Relaxed structures from a DFT study of interstitial W in As2Se3 (C2/m)

They can include metastable forms and reference structures, such as a clean host or a free molecule. Learned potentials proposed many of the starting structures, and made any amorphous part.

A periodic cell (20 As, 30 Se and 1 W atoms, charge +2), relaxed in DD-RSH-CAM:
51
Lattice="-0.8078 0 9.4708 6.8407 -9.333 0.0162 6.8407 9.333 0.0162" pbc="T T T"
Se 5.075 -1.693 0.064
Se 11.892 0.049 0.245
Se 5.089 5.601 0.212
Se 5.043 -5.597 0.269
Se 4.947 1.901 0.388
As 9.579 -3.61 1.318
As 2.44 -2.004 1.305
As 9.57 0.06 1.282
As 9.601 3.667 1.333
As 2.652 2.107 1.502
Se 7.079 7.106 2.386
Se 7.194 -3.631 2.632
Se 7.114 3.616 2.648
Se 7.143 -0.005 2.661
Se 7.164 -7.301 2.972
Se 3.421 -3.816 3.136
Se 10.313 1.888 3.12
Se 3.573 3.764 3.198
Se 10.352 -1.818 3.291
Se 3.491 0.087 3.402
As 8.056 1.839 4.041
As 7.987 5.512 3.953
As 8.155 -5.401 4.113
As 8.095 -1.796 4.058
As 1.278 0.103 4.252
As 5.01 -2.145 5.207
As 5.117 1.96 5.16
As 4.767 -5.692 5.376
As 11.582 -0.036 5.382
As 4.89 5.654 5.426
W 3.177 0.581 5.976
Se 2.748 -1.962 6.085
Se 9.491 -3.694 6.308
Se 9.378 -0.006 6.332
Se 9.391 3.754 6.306
Se 5.634 -0.116 6.542
Se 1.79 2.317 6.479
Se 5.894 -3.88 6.667
Se 5.808 7.527 6.739
Se 5.637 -7.502 6.805
Se 5.725 3.751 6.81
As 10.136 1.885 8.106
As 3.429 -3.728 8.162
As 10.235 -1.791 8.176
As 3.363 3.892 8.178
As 3.125 0.129 8.525
Se 7.951 5.637 9.096
Se 7.911 -1.872 9.187
Se 7.833 1.808 9.202
Se 0.876 0.015 9.346
Se 7.848 -5.483 9.352

A periodic cell (20 As, 30 Se and 1 W atoms, charge +1, net moment 1 μB), relaxed in DD-RSH-CAM:
51
Lattice="-0.8078 0 9.4708 6.8407 -9.333 0.0162 6.8407 9.333 0.0162" pbc="T T T"
Se 5.082 -5.485 0.141
Se 5.043 -1.824 0.054
Se 4.988 1.811 0.27
Se 5.101 5.485 0.295
Se 11.803 0.038 0.456
As 9.647 3.832 0.965
As 2.624 1.865 1.203
As 2.715 -1.693 1.284
As 9.45 -0.053 1.258
As 9.658 -3.795 1.418
Se 7.261 -3.833 2.644
Se 6.926 -0.301 2.607
Se 7.104 -7.382 2.761
Se 7.199 7.502 2.808
Se 7.099 3.476 2.94
Se 4.195 -3.399 3.004
Se 3.451 0.04 3.127
Se 3.552 3.734 3.141
Se 10.305 -1.849 3.192
Se 10.036 1.685 3.397
W 9.528 4.211 3.512
As 8.047 -1.975 4.017
As 8.201 -5.645 4.131
As 1.219 0.104 4.058
As 7.694 1.483 4.089
As 7.904 5.845 4.528
As 4.583 -5.736 5.12
As 4.724 -1.988 5.069
As 4.987 5.599 5.433
As 4.921 1.893 5.476
As 11.865 -0.041 5.628
Se 2.473 -1.94 6.022
Se 2.626 1.923 6.107
Se 9.25 3.689 6.114
Se 5.646 -3.828 6.372
Se 9.516 -3.685 6.371
Se 9.576 -0.063 6.395
Se 5.799 3.755 6.827
Se 5.864 7.375 6.887
Se 5.745 0.165 6.979
Se 5.901 -7.786 7.196
As 3.357 -3.662 7.885
As 3.533 0.099 8.123
As 3.342 3.813 8.143
As 10.168 -1.935 8.162
As 10.467 1.699 8.212
Se 7.896 5.602 9.064
Se 7.855 -5.556 9.206
Se 7.875 -1.89 9.15
Se 0.906 -0.028 9.295
Se 7.82 1.987 9.329

A periodic cell (20 As, 30 Se and 1 W atoms), relaxed in DD-RSH-CAM:
51
Lattice="-0.8078 0 9.4708 6.8407 -9.333 0.0162 6.8407 9.333 0.0162" pbc="T T T"
Se 5.048 -1.856 0.081
Se 5.05 -5.487 0.174
Se 4.991 1.814 0.338
Se 5.108 5.503 0.304
Se 11.769 0.048 0.469
As 9.617 3.841 1.008
As 9.388 -0.037 1.212
As 2.636 1.844 1.175
As 2.769 -1.688 1.252
As 9.688 -3.806 1.456
Se 6.873 -0.382 2.544
Se 7.262 -3.876 2.666
Se 7.08 -7.376 2.793
Se 7.176 7.516 2.811
Se 7.014 3.456 2.896
Se 4.155 -3.401 3.031
Se 3.439 0.024 3.115
Se 10.281 -1.849 3.199
Se 3.568 3.723 3.151
Se 9.957 1.666 3.369
W 9.467 4.215 3.504
As 8.014 -1.984 4.003
As 1.202 0.095 4.045
As 7.611 1.455 3.995
As 8.221 -5.666 4.159
As 7.896 5.866 4.535
As 4.504 -5.78 5.057
As 4.707 -2.034 5.082
As 5.087 5.648 5.396
As 4.995 1.896 5.531
As 11.904 0.024 5.664
Se 2.484 -1.955 6.031
Se 2.687 1.911 6.119
Se 9.196 3.658 6.12
Se 5.598 -3.912 6.315
Se 9.565 -3.68 6.372
Se 9.605 -0.044 6.383
Se 5.846 3.812 6.805
Se 5.899 7.42 6.892
Se 5.903 0.313 7.139
Se 5.918 -7.728 7.26
As 3.298 -3.723 7.834
As 3.352 3.85 8.118
As 10.163 -1.915 8.15
As 3.674 0.105 8.156
As 10.471 1.726 8.241
Se 7.879 5.583 9.041
Se 7.876 -1.909 9.119
Se 7.891 -5.551 9.185
Se 0.955 -0.033 9.259
Se 7.791 1.993 9.312

A periodic cell (20 As, 30 Se and 1 W atoms, charge -1, net moment 1 μB), relaxed in DD-RSH-CAM:
51
Lattice="-0.8078 0 9.4708 6.8407 -9.333 0.0162 6.8407 9.333 0.0162" pbc="T T T"
Se 5.332 5.603 0.066
Se 5.073 -5.595 0.233
Se 5.073 -1.876 0.233
Se 12.007 0.005 0.2
Se 5.167 1.864 0.182
As 9.916 -3.723 1.15
As 2.836 1.913 1.238
As 9.67 -0.049 1.269
As 2.759 -1.84 1.375
As 9.602 3.704 1.393
Se 7.113 -3.736 2.559
Se 7.246 3.638 2.731
Se 7.246 7.557 2.728
Se 7.274 -7.423 2.792
Se 7.279 -0.042 2.788
Se 3.474 -3.734 3.295
Se 10.514 -1.964 3.294
Se 3.597 -0.011 3.301
Se 10.439 1.875 3.313
Se 3.669 3.816 3.295
As 1.372 0.05 4.147
As 8.042 5.598 4.071
As 8.218 1.816 4.167
As 7.188 -5.415 4.31
As 7.189 -2.05 4.306
W 9.086 -3.732 4.462
As 4.82 5.584 4.548
As 4.511 -5.584 5.346
As 4.513 -1.881 5.343
As 11.634 0.015 5.336
As 4.783 1.855 5.317
Se 9.438 -0.014 6.29
Se 2.588 1.88 6.283
Se 2.323 -1.844 6.455
Se 9.16 3.71 6.47
Se 5.694 3.714 6.611
Se 5.708 7.498 6.625
Se 5.669 -7.36 6.699
Se 5.507 -3.734 6.744
Se 5.668 -0.104 6.7
Se 8.937 -3.733 6.773
As 10.502 -1.82 8.041
As 3.64 3.69 8.023
As 3.368 -0.038 8.08
As 10.207 1.9 8.099
As 3.325 -3.734 8.205
Se 7.994 -5.6 9.31
Se 7.99 -1.873 9.319
Se 1.073 0.056 9.326
Se 7.914 1.807 9.344
Se 7.832 5.599 9.419

A periodic cell (20 As, 30 Se and 1 W atoms, charge -2), relaxed in DD-RSH-CAM:
51
Lattice="-0.8078 0 9.4708 6.8407 -9.333 0.0162 6.8407 9.333 0.0162" pbc="T T T"
Se 5.354 5.603 0.05
Se 12.035 0.003 0.217
Se 5.192 1.863 0.211
Se 5.111 -5.579 0.258
Se 5.11 -1.894 0.259
As 10.005 -3.72 1.247
As 9.572 -0.029 1.333
As 2.731 1.893 1.31
As 2.805 -1.873 1.393
As 9.647 3.731 1.403
Se 7.28 -3.733 2.405
Se 7.265 -7.542 2.673
Se 7.273 0.072 2.674
Se 7.232 3.681 2.673
Se 7.233 7.508 2.669
Se 3.448 -3.735 3.304
Se 10.503 -1.991 3.261
Se 3.563 -0.028 3.321
Se 10.412 1.89 3.334
Se 3.66 3.856 3.262
As 1.29 0.031 4.066
As 8.144 1.834 4.089
As 7.957 5.595 4.054
As 7.134 -5.204 4.279
As 7.133 -2.247 4.267
W 9.115 -3.727 4.489
As 4.893 5.584 4.677
As 11.635 0.027 5.35
As 4.781 1.842 5.332
As 4.467 -5.594 5.385
As 4.469 -1.872 5.384
Se 9.441 -0.001 6.314
Se 2.591 1.866 6.307
Se 2.32 -1.843 6.493
Se 9.158 3.71 6.502
Se 5.731 -0.09 6.649
Se 5.676 3.763 6.556
Se 5.686 7.445 6.566
Se 5.732 -7.373 6.651
Se 5.494 -3.734 6.772
Se 8.912 -3.734 6.821
As 10.444 -1.809 8.074
As 3.581 3.674 8.069
As 3.317 -3.732 8.189
As 3.415 0.012 8.164
As 10.257 1.852 8.178
Se 8.018 -5.626 9.318
Se 8.021 -1.849 9.325
Se 1.129 0.033 9.296
Se 7.967 1.829 9.31
Se 7.841 5.597 9.423

A periodic cell (20 As, 30 Se and 1 W atoms, charge +2, net moment 2 μB), relaxed in DD-RSH-CAM:
51
Lattice="-0.8078 0 9.4708 6.8407 -9.333 0.0162 6.8407 9.333 0.0162" pbc="T T T"
Se 5.204 -5.388 0.217
W 7.184 -3.509 0.157
Se 5.069 -1.91 0.254
Se 11.775 -0.011 0.33
Se 5.044 1.862 0.343
Se 4.659 5.529 0.39
As 9.416 0.043 1.168
As 2.413 -1.886 1.259
As 2.76 1.63 1.383
As 9.695 3.989 1.367
As 9.237 -3.997 1.603
Se 6.739 -3.567 2.695
Se 7.036 0.235 2.694
Se 7.147 7.397 2.706
Se 7.224 3.732 2.793
Se 9.988 -1.991 2.943
Se 7.192 -7.485 2.96
Se 3.498 -0.015 3.111
Se 3.492 -3.702 3.207
Se 10.437 1.779 3.376
Se 3.748 3.631 3.488
As 7.796 -1.748 3.908
As 1.306 -0.065 4.124
As 8.101 1.902 4.172
As 8.143 5.585 4.18
As 8.37 -5.909 4.468
As 4.605 -5.994 5.009
As 4.749 2.097 5.154
As 11.75 -0.226 5.448
As 4.841 5.657 5.463
As 5.102 -1.735 5.667
Se 2.788 -1.821 6.142
Se 2.496 1.825 6.073
Se 9.419 3.69 6.247
Se 9.398 -3.651 6.349
Se 9.494 -0.041 6.344
Se 5.806 -7.615 6.507
Se 5.682 3.79 6.711
Se 5.784 -3.706 7.026
Se 5.843 0.148 7.017
Se 5.801 7.4 6.985
As 3.395 -3.74 7.955
As 10.141 1.707 8.062
As 3.086 3.919 8.138
As 10.186 -1.907 8.257
As 3.748 0.018 8.277
Se 7.567 -5.676 8.935
Se 7.711 -1.528 8.947
Se 7.938 1.967 9.076
Se 0.949 -0.002 9.302
Se 7.767 5.552 9.277

A periodic cell (20 As, 30 Se and 1 W atoms, charge +3, net moment 3 μB), relaxed in DD-RSH-CAM:
51
Lattice="-0.8078 0 9.4708 6.8407 -9.333 0.0162 6.8407 9.333 0.0162" pbc="T T T"
Se 5.053 -5.593 0.277
Se 5.038 -1.867 0.282
Se 11.816 0.057 0.283
Se 4.955 1.807 0.277
Se 4.944 5.599 0.396
As 9.387 -3.727 0.999
As 2.755 -1.935 1.237
As 9.492 0.148 1.309
As 2.634 1.711 1.304
As 9.614 3.8 1.257
Se 7.085 -7.39 2.827
Se 7.103 -3.732 2.843
Se 7.09 -0.075 2.798
Se 7.13 3.905 2.761
Se 7.12 7.286 2.779
W 5.086 5.59 2.989
Se 3.625 -3.729 3.164
Se 10.397 -1.74 3.234
Se 3.325 0.013 3.234
Se 3.552 3.593 3.221
Se 10.169 1.855 3.275
As 1.111 0.073 4.131
As 7.938 1.803 4.128
As 8.141 -5.504 4.18
As 8.136 -1.954 4.165
As 8.309 5.599 4.209
As 4.858 -5.591 5.392
As 4.864 -1.871 5.404
As 11.633 0.018 5.381
As 4.798 1.85 5.385
As 4.839 5.597 5.558
Se 9.401 -3.73 6.231
Se 2.622 -1.87 6.26
Se 9.4 -0.001 6.346
Se 2.556 1.872 6.325
Se 9.464 3.735 6.283
Se 5.818 3.696 6.743
Se 5.816 7.504 6.733
Se 5.751 -7.472 6.789
Se 5.796 -3.732 6.763
Se 5.747 0.006 6.814
As 3.371 -3.737 8.064
As 10.125 -1.672 8.13
As 3.274 3.546 8.136
As 3.38 -0.061 8.167
As 10.237 1.926 8.18
Se 7.829 -5.641 9.077
Se 7.838 -1.808 9.078
Se 1.003 -0.074 9.194
Se 7.861 1.933 9.21
Se 7.898 5.589 9.167

A periodic cell (20 As and 30 Se atoms), relaxed in HSE06:
50
Lattice="-0.8078 0 9.4708 6.8407 -9.333 0.0162 6.8407 9.333 0.0162" pbc="T T T"
Se 4.972 5.604 0.217
Se 4.982 -5.624 0.278
Se 4.984 -1.844 0.279
Se 11.814 -0.018 0.265
Se 4.974 1.888 0.253
As 9.5 -3.731 1.317
As 2.708 -1.875 1.287
As 9.517 0.005 1.297
As 2.681 1.861 1.279
As 9.547 3.743 1.304
Se 7.096 -7.485 2.722
Se 7.116 -3.736 2.722
Se 7.099 0.019 2.722
Se 7.073 3.748 2.709
Se 7.073 7.453 2.707
Se 3.438 -3.732 3.141
Se 10.283 -1.854 3.212
Se 3.43 -0.027 3.166
Se 10.271 1.893 3.184
Se 3.444 3.717 3.198
As 1.21 -0.016 4.038
As 8.049 5.601 4.033
As 8.071 -5.615 4.075
As 8.071 -1.854 4.073
As 8.053 1.884 4.059
As 4.818 -5.602 5.417
As 4.822 -1.866 5.42
As 11.58 -0.001 5.397
As 4.742 1.868 5.38
As 4.704 5.598 5.367
Se 2.527 1.845 6.245
Se 9.337 -3.735 6.268
Se 2.592 -1.887 6.281
Se 9.364 0.023 6.256
Se 9.429 3.758 6.294
Se 5.749 -7.477 6.741
Se 5.796 -3.735 6.749
Se 5.755 0.011 6.74
Se 5.683 3.737 6.726
Se 5.677 7.463 6.731
As 3.304 -3.736 8.122
As 3.291 3.737 8.145
As 10.134 -1.874 8.162
As 3.313 -0.003 8.152
As 10.149 1.863 8.17
Se 7.873 5.598 9.146
Se 7.828 -5.588 9.218
Se 7.827 -1.88 9.223
Se 1.022 0.014 9.169
Se 7.858 1.849 9.189
